Relaxed structures: YInN2

In YInN2, every In atom was replaced by Al or Ga. Each began in the structure of YInN2, and the atoms and the lattice relaxed within its symmetry.

YGaN2 (I41/amd), held on the lattice of YInN2, relaxed in PBE (VASP):
{"group": "I4_1/amd", "origin": 2, "cell": {"a": 4.886, "c": 9.368}, "sites": [["Ga", "4b", 0, 0.25, 0.375], ["N", "8e", 0, 0.25, 0.1414], ["Y", "4a", 0, 0.25, 0.875]]}
